Relaxed structures: InGaS2

One point defect at a time was put into InGaS2: Ga vacancy; In vacancy; S interstitial. The perfect cell has 32 atoms. Its lattice was held, and the atoms relaxed.

A neutral Ga vacancy in InGaS2 (P-6m2), 32-atom cell, spin-polarized, relaxed in PBE+D3(BJ) (GPAW):
{"group": "P3m1", "cell": {"a": 7.468, "c": 15.71}, "sites": [["Ga", "1a", 0, 0, 0.3878], ["Ga", "3d", 0.0152, 0.5076, 0.5959], ["Ga", "3d", 0.5066, 0.0132, 0.4367], ["In", "1c", "2/3", "1/3", 0.0857], ["In", "1c", "2/3", "1/3", 0.9082], ["In", "3d", 0.1673, 0.3346, 0.0848], ["In", "3d", 0.1676, 0.3352, 0.9072], ["S", "1b", "1/3", "2/3", 0.1671], ["S", "1b", "1/3", "2/3", 0.8255], ["S", "1c", "2/3", "1/3", 0.3601], ["S", "1c", "2/3", "1/3", 0.6466], ["S", "3d", 0.1541, 0.3083, 0.6329], ["S", "3d", 0.1721, 0.3442, 0.3621], ["S", "3d", 0.3324, 0.1662, 0.1662], ["S", "3d", 0.3334, 0.1667, 0.8279]]}

A neutral In vacancy in InGaS2 (P-6m2), 32-atom cell, spin-polarized, relaxed in PBE+D3(BJ) (GPAW):
{"group": "P3m1", "cell": {"a": 7.468, "c": 15.71}, "sites": [["Ga", "1b", "1/3", "2/3", 0.4247], ["Ga", "1b", "1/3", "2/3", 0.581], ["Ga", "3d", 0.3325, 0.1663, 0.424], ["Ga", "3d", 0.3325, 0.1663, 0.5817], ["In", "1a", 0, 0, 0.0029], ["In", "3d", 0.5076, 0.0152, 0.0914], ["In", "3d", 0.5076, 0.0152, 0.9144], ["S", "1a", 0, 0, 0.3572], ["S", "1a", 0, 0, 0.6485], ["S", "1c", "2/3", "1/3", 0.1821], ["S", "1c", "2/3", "1/3", 0.8236], ["S", "3d", 0.0013, 0.5006, 0.3582], ["S", "3d", 0.0013, 0.5006, 0.6475], ["S", "3d", 0.1425, 0.285, 0.1341], ["S", "3d", 0.1425, 0.285, 0.8716]]}

A neutral S interstitial in InGaS2 (P-6m2), 32-atom cell, relaxed in PBE+D3(BJ) (GPAW):
{"group": "Amm2", "cell": {"a": 15.71, "b": 7.468, "c": 12.935}, "sites": [["Ga", "4c", 0.3712, 0, 0.4949], ["Ga", "4c", 0.421, 0, 0.9918], ["Ga", "8f", 0.42, 0.2363, 0.7427], ["In", "4c", 0.0877, 0, 0.6672], ["In", "4c", 0.0882, 0, 0.1684], ["In", "8f", 0.0875, 0.2473, 0.4189], ["S", "2b", 0.5, 0, 0.5635], ["S", "4c", 0.1638, 0, 0.8357], ["S", "4c", 0.1692, 0, 0.3345], ["S", "4c", 0.3301, 0, 0.6753], ["S", "4c", 0.3631, 0, 0.1614], ["S", "8f", 0.1686, 0.2493, 0.0849], ["S", "8f", 0.3433, 0.2361, 0.9064]]}
